Relaxed structures: GeBi2Te4

In GeBi2Te4, one Te atom in 16 (next to 3 Bi) was replaced by Br or I. All runs used one cell of 28 atoms, in which the atoms and the lattice relaxed.

Br substituting for Te (next to 3 Bi) in GeBi2Te4 (R3m), 1 in 16, relaxed in rVV10:
{"group": "R3m", "cell": {"a": 8.854, "c": 42.328}, "sites": [["Bi", "3a", 0, 0, 0.4306], ["Bi", "3a", 0, 0, 0.9982], ["Bi", "9b", 0.0006, 0.5003, 0.9954], ["Bi", "9b", 0.0059, 0.5029, 0.4282], ["Br", "3a", 0, 0, 0.1348], ["Ge", "3a", 0, 0, 0.5689], ["Ge", "9b", 0.1667, 0.3335, 0.9014], ["Te", "3a", 0, 0, 0.2875], ["Te", "3a", 0, 0, 0.7166], ["Te", "3a", 0, 0, 0.8691], ["Te", "9b", 0.1668, 0.3336, 0.2026], ["Te", "9b", 0.1675, 0.335, 0.0454], ["Te", "9b", 0.1679, 0.3357, 0.4708], ["Te", "9b", 0.1682, 0.3364, 0.621]]}

I substituting for Te (next to 3 Bi) in GeBi2Te4 (R3m), 1 in 16, relaxed in rVV10:
{"group": "R3m", "cell": {"a": 8.887, "c": 42.462}, "sites": [["Bi", "3a", 0, 0, 0.4305], ["Bi", "3a", 0, 0, 0.9988], ["Bi", "9b", 0.0023, 0.5011, 0.995], ["Bi", "9b", 0.0101, 0.5051, 0.4269], ["Ge", "3a", 0, 0, 0.5702], ["Ge", "9b", 0.0013, 0.5007, 0.5685], ["I", "3a", 0, 0, 0.1381], ["Te", "3a", 0, 0, 0.2872], ["Te", "3a", 0, 0, 0.7146], ["Te", "3a", 0, 0, 0.8693], ["Te", "9b", 0.1678, 0.3355, 0.0452], ["Te", "9b", 0.1684, 0.3368, 0.6214], ["Te", "9b", 0.1684, 0.3369, 0.4699], ["Te", "9b", 0.1685, 0.3369, 0.2037]]}
